Relaxed structures: InN

In InN, every N atom was replaced by P or As. Each began in the structure of InN, and the atoms and the lattice relaxed within its symmetry.

InN (P63mc), relaxed in revPBE (SIESTA):
{"group": "P6_3mc", "cell": {"a": 3.629, "c": 5.869}, "sites": [["In", "2b", "1/3", "2/3", 0.0007], ["N", "2b", "1/3", "2/3", 0.3793]]}

InAs (P63mc), relaxed in revPBE (SIESTA):
{"group": "P6_3mc", "cell": {"a": 4.429, "c": 7.274}, "sites": [["As", "2b", "1/3", "2/3", 0.3773], ["In", "2b", "1/3", "2/3", 0.0027]]}
